Crystal record: RbCsY2Se4 (P-6m2)

RbCsY2Se4 was built from RbKSc2S4 (P-6m2) by replacing K by Cs, then replacing S by Se, then replacing Sc by Y.

Method
r2SCAN: meta-GGA DFT (our DFT code), gave the structure
HSE06: hybrid DFT (our DFT code), at the r2SCAN geometry
PBEsol: plane-wave DFT (VASP), relaxed for itself

Computing times, on virtual CPUs of a shared AMD EPYC server
Method | k-points | One run
r2SCAN (our DFT code) | 7×7×2 | 54 s on 1 CPU
PBEsol (VASP) | 7×7×2 | not given
r2SCAN+D3(BJ)+SOC (our DFT code) | 7×7×2 | 55 s on 2 CPUs
TM (VASP) | 7×7×2 | not given
HSE06 (our DFT code) | 4×4×1 | 41 s on 1 CPU
DD-PBE0 (our DFT code) | 4×4×1 | 49 s on 1 CPU
One run is the wall time to compute the 8-atom cell from scratch, at fixed geometry with those k-points, plus any analysis of its bands, orbitals and charges, which differs between methods. One run of DD-PBE0 (our DFT code) leaves out the run for its permittivity.

Structure
The crystal is hexagonal (P-6m2). Its primitive cell in extended XYZ format, in Å:
8
Lattice="4.2308 0 0 -2.1154 3.664 0 0 0 16.3095" pbc="T T T"
Se 0 0 5.53
Se 0 0 10.78
Se 0 2.443 2.417
Se 0 2.443 13.893
Cs 0 2.443 8.155
Y 2.115 1.221 3.974
Y 2.115 1.221 12.336
Rb 0 0 0

Cs has 6 Se at 3.59 Å; Rb has 6 Se at 3.44 Å; Y has 6 Se at 2.90 Å.

Properties
Property | Method and value
Band gap (eV) | r2SCAN gives 2.34, HSE06 gives 2.79, PBEsol gives 1.77
Formation energy (eV/atom) | r2SCAN gives −2.042, PBEsol gives −1.756
Volume per atom (Å³) | r2SCAN gives 31.60, PBEsol gives 30.38
Mean static permittivity | r2SCAN gives 11.2, PBEsol gives 12.4
Bulk modulus (GPa) | PBEsol gives 39
Harmonic-mean electron mass (m_e) | r2SCAN gives 0.534, PBEsol gives 0.493

In r2SCAN the gap is indirect; the valence edge is mainly Se p; the conduction edge is mainly Y d. Local-orbital LDA in the program PySCF disagrees on the harmonic-mean electron mass, giving 0.757 m_e.

Stability
At 0 K, r2SCAN finds no imaginary vibration at the zone centre.